Relaxed structures: Cs2O

In Cs2O, every Cs atom was replaced by Li, Na or Tl. Each began in the structure of Cs2O, and the atoms and the lattice relaxed within its symmetry.

Cs2O (P-3m1), relaxed in r2SCAN+rVV10 (VASP):
{"group": "P-3m1", "cell": {"a": 4.127, "c": 6.662}, "sites": [["Cs", "2d", "1/3", "2/3", 0.23], ["O", "1a", 0, 0, 0]]}

Cs2O (P-3m1), relaxed in rev-vdW-DF2 (VASP):
{"group": "P-3m1", "cell": {"a": 4.14, "c": 6.789}, "sites": [["Cs", "2d", "1/3", "2/3", 0.2269], ["O", "1a", 0, 0, 0]]}

Li2O (P-3m1), relaxed in r2SCAN+rVV10 (VASP):
{"group": "P-3m1", "cell": {"a": 3.074, "c": 3.772}, "sites": [["Li", "2d", "1/3", "2/3", 0.1802], ["O", "1a", 0, 0, 0]]}

Li2O (P-3m1), relaxed in rev-vdW-DF2 (VASP):
{"group": "P-3m1", "cell": {"a": 3.096, "c": 3.878}, "sites": [["Li", "2d", "1/3", "2/3", 0.1757], ["O", "1a", 0, 0, 0]]}

Na2O (P-3m1), relaxed in r2SCAN+rVV10 (VASP):
{"group": "P-3m1", "cell": {"a": 3.634, "c": 4.49}, "sites": [["Na", "2d", "1/3", "2/3", 0.1963], ["O", "1a", 0, 0, 0]]}

Na2O (P-3m1), relaxed in rev-vdW-DF2 (VASP):
{"group": "P-3m1", "cell": {"a": 3.671, "c": 4.718}, "sites": [["Na", "2d", "1/3", "2/3", 0.1908], ["O", "1a", 0, 0, 0]]}

Tl2O (P-3m1), relaxed in r2SCAN+rVV10 (VASP):
{"group": "P-3m1", "cell": {"a": 3.516, "c": 6.418}, "sites": [["O", "1a", 0, 0, 0], ["Tl", "2d", "1/3", "2/3", 0.2353]]}

Tl2O (P-3m1), relaxed in rev-vdW-DF2 (VASP):
{"group": "P-3m1", "cell": {"a": 3.57, "c": 6.407}, "sites": [["O", "1a", 0, 0, 0], ["Tl", "2d", "1/3", "2/3", 0.2354]]}

Tl2O (P-3m1), held on the lattice of Cs2O, relaxed in r2SCAN+rVV10 (VASP):
{"group": "P-3m1", "cell": {"a": 4.127, "c": 6.666}, "sites": [["O", "1a", 0, 0, 0], ["Tl", "2d", "1/3", "2/3", 0.1939]]}

Tl2O (P-3m1), held on the lattice of Cs2O, relaxed in rev-vdW-DF2 (VASP):
{"group": "P-3m1", "cell": {"a": 4.14, "c": 6.788}, "sites": [["O", "1a", 0, 0, 0], ["Tl", "2d", "1/3", "2/3", 0.1934]]}
